Relaxed structures: WMoS4

Biaxial strain was applied to WMoS4 in the (0001) plane. Positive strain is tensile. The atoms and the rest of the lattice relaxed, so that the only stress is the imposed one.

WMoS4 (P-6m2), +0.5% biaxial strain in the (0001) plane, relaxed in PBE+D3(BJ):
{"group": "P-6m2", "cell": {"a": 3.168, "c": 12.096}, "sites": [["Mo", "1b", 0, 0, 0.5], ["S", "2g", 0, 0, 0.1298], ["S", "2i", "2/3", "1/3", 0.3711], ["W", "1e", "2/3", "1/3", 0]]}

WMoS4 (P-6m2), +1.5% biaxial strain in the (0001) plane, relaxed in PBE+D3(BJ):
{"group": "P-6m2", "cell": {"a": 3.199, "c": 12.057}, "sites": [["Mo", "1b", 0, 0, 0.5], ["S", "2g", 0, 0, 0.1293], ["S", "2i", "2/3", "1/3", 0.3715], ["W", "1e", "2/3", "1/3", 0]]}

WMoS4 (P-6m2), +1.5% biaxial strain in the (0001) plane, other dimensions held, relaxed in PBE+D3(BJ):
{"group": "P-6m2", "cell": {"a": 3.199, "c": 12.116}, "sites": [["Mo", "1b", 0, 0, 0.5], ["S", "2g", 0, 0, 0.1287], ["S", "2i", "2/3", "1/3", 0.3721], ["W", "1e", "2/3", "1/3", 0]]}
